Relaxed structures: Nb3B4

In Nb3B4, every Nb atom was replaced by Zr, Mo or Hf. Each began in the structure of Nb3B4, and the atoms and the lattice relaxed within its symmetry.

Nb3B4 (Immm), relaxed in WC (GPAW):
{"group": "Immm", "cell": {"a": 3.13, "b": 3.282, "c": 14.034}, "sites": [["B", "4i", 0, 0, 0.4357], ["B", "4j", 0, 0.5, 0.1324], ["Nb", "2a", 0, 0, 0], ["Nb", "4j", 0, 0.5, 0.3149]]}

Nb3B4 (Immm), relaxed in r2SCAN+D3(BJ)-ATM (our DFT code):
{"group": "Immm", "cell": {"a": 3.138, "b": 3.294, "c": 14.064}, "sites": [["B", "4i", 0, 0, 0.4358], ["B", "4j", 0, 0.5, 0.1323], ["Nb", "2a", 0, 0, 0], ["Nb", "4j", 0, 0.5, 0.315]]}

Zr3B4 (Immm), relaxed in r2SCAN+D3(BJ)-ATM (our DFT code):
{"group": "Immm", "cell": {"a": 3.203, "b": 3.542, "c": 14.845}, "sites": [["B", "4i", 0, 0, 0.4377], ["B", "4j", 0, 0.5, 0.1255], ["Zr", "2a", 0, 0, 0], ["Zr", "4j", 0, 0.5, 0.3173]]}

Zr3B4 (Immm), relaxed in r2SCAN-L (VASP):
{"group": "Immm", "cell": {"a": 3.209, "b": 3.554, "c": 14.88}, "sites": [["B", "4i", 0, 0, 0.4378], ["B", "4j", 0, 0.5, 0.1253], ["Zr", "2a", 0, 0, 0], ["Zr", "4j", 0, 0.5, 0.3174]]}

Zr3B4 (Immm), relaxed in HSE06 (our DFT code):
{"group": "Immm", "cell": {"a": 3.211, "b": 3.535, "c": 14.809}, "sites": [["B", "4i", 0, 0, 0.4376], ["B", "4j", 0, 0.5, 0.1263], ["Zr", "2a", 0, 0, 0], ["Zr", "4j", 0, 0.5, 0.3175]]}

Mo3B4 (Immm), relaxed in WC (GPAW):
{"group": "Immm", "cell": {"a": 3.062, "b": 3.146, "c": 13.845}, "sites": [["B", "4i", 0, 0, 0.4351], ["B", "4j", 0, 0.5, 0.1355], ["Mo", "2a", 0, 0, 0], ["Mo", "4j", 0, 0.5, 0.3165]]}

Mo3B4 (Immm), relaxed in r2SCAN+D3(BJ)-ATM (our DFT code):
{"group": "Immm", "cell": {"a": 3.065, "b": 3.142, "c": 13.869}, "sites": [["B", "4i", 0, 0, 0.4352], ["B", "4j", 0, 0.5, 0.1354], ["Mo", "2a", 0, 0, 0], ["Mo", "4j", 0, 0.5, 0.3166]]}

Mo3B4 (Immm), relaxed in vdW-DF (SIESTA):
{"group": "Immm", "cell": {"a": 3.102, "b": 3.206, "c": 14.051}, "sites": [["B", "4i", 0, 0, 0.4352], ["B", "4j", 0, 0.5, 0.1352], ["Mo", "2a", 0, 0, 0], ["Mo", "4j", 0, 0.5, 0.3166]]}

Hf3B4 (Immm), relaxed in r2SCAN+D3(BJ)-ATM (our DFT code):
{"group": "Immm", "cell": {"a": 3.173, "b": 3.487, "c": 14.575}, "sites": [["B", "4i", 0, 0, 0.4372], ["B", "4j", 0, 0.5, 0.1281], ["Hf", "2a", 0, 0, 0], ["Hf", "4j", 0, 0.5, 0.3166]]}

Zr3B4 (Immm), held on the lattice of Nb3B4, relaxed in r2SCAN (our DFT code):
{"group": "Immm", "cell": {"a": 3.145, "b": 3.303, "c": 14.097}, "sites": [["B", "4i", 0, 0, 0.4374], ["B", "4j", 0, 0.5, 0.1272], ["Zr", "2a", 0, 0, 0], ["Zr", "4j", 0, 0.5, 0.3145]]}

Zr3B4 (Immm), held on the lattice of Nb3B4, relaxed in PBEsol (our DFT code):
{"group": "Immm", "cell": {"a": 3.131, "b": 3.278, "c": 14.036}, "sites": [["B", "4i", 0, 0, 0.4372], ["B", "4j", 0, 0.5, 0.1273], ["Zr", "2a", 0, 0, 0], ["Zr", "4j", 0, 0.5, 0.3143]]}

Zr3B4 (Immm), held on the lattice of Nb3B4, relaxed in r2SCAN+D3(BJ)-ATM (our DFT code):
{"group": "Immm", "cell": {"a": 3.138, "b": 3.293, "c": 14.065}, "sites": [["B", "4i", 0, 0, 0.4373], ["B", "4j", 0, 0.5, 0.1272], ["Zr", "2a", 0, 0, 0], ["Zr", "4j", 0, 0.5, 0.3143]]}

Zr3B4 (Immm), held on the lattice of Nb3B4, relaxed in r2SCAN-L (VASP):
{"group": "Immm", "cell": {"a": 3.142, "b": 3.31, "c": 14.095}, "sites": [["B", "4i", 0, 0, 0.4375], ["B", "4j", 0, 0.5, 0.1273], ["Zr", "2a", 0, 0, 0], ["Zr", "4j", 0, 0.5, 0.3146]]}

Zr3B4 (Immm), held on the lattice of Nb3B4, relaxed in HSE06 (our DFT code):
{"group": "Immm", "cell": {"a": 3.135, "b": 3.288, "c": 14.02}, "sites": [["B", "4i", 0, 0, 0.4373], ["B", "4j", 0, 0.5, 0.1276], ["Zr", "2a", 0, 0, 0], ["Zr", "4j", 0, 0.5, 0.3146]]}
